Crystal record: Sn5Si7 (P3m1)

This crystal was built from Ge5Si7 (P3m1; itself made from Si by substitution) by replacing Ge by Sn.

How was it computed?
Structure relaxed by PBEsol in the program GPAW. Relaxed separately: the machine-learned potential MACE-MPA-0.

Computing times, on virtual CPUs of a shared server
Method | k-points | One run
PBEsol (GPAW) | 7×7×1 | 2.3 min on 2 CPUs
TPSS (VASP) | 7×7×1 | not given
MACE-MPA-0 | n/a | 1 s on 1 CPU
One run is the wall time to compute the 12-atom cell from scratch, at fixed geometry with those k-points, plus any analysis of its bands, orbitals and charges, which differs between methods.

Where are the atoms?
Trigonal, P3m1 (No. 156), with a = 4.154 Å, c = 20.584 Å
Si 1b (1/3, 2/3, 0.1815), 1c (2/3, 1/3, 0.1501), 1c (2/3, 1/3, 0.3526), 1b (1/3, 2/3, 0.5236), 1b (1/3, 2/3, 0.6380), 1b (1/3, 2/3, 0.8639), 1b (1/3, 2/3, 0.9784)
Sn 1c (2/3, 1/3, 0.0233), 1b (1/3, 2/3, 0.3082), 1c (2/3, 1/3, 0.4786), 1c (2/3, 1/3, 0.6828), 1c (2/3, 1/3, 0.8193)

What is known of its stability?
At 0 K, MACE-MPA-0 finds no imaginary vibration in a supercell of 48 atoms. In PBEsol it is unstable against its elements.

What does the calculation predict?
Method | Formation energy (eV/atom) | Volume per atom (Å³) | Bulk modulus (GPa)
PBEsol | 0.151 | 25.63 | n/a
MACE-MPA-0 | 0.145 | 26.31 | 66

It has no band gap in PBEsol.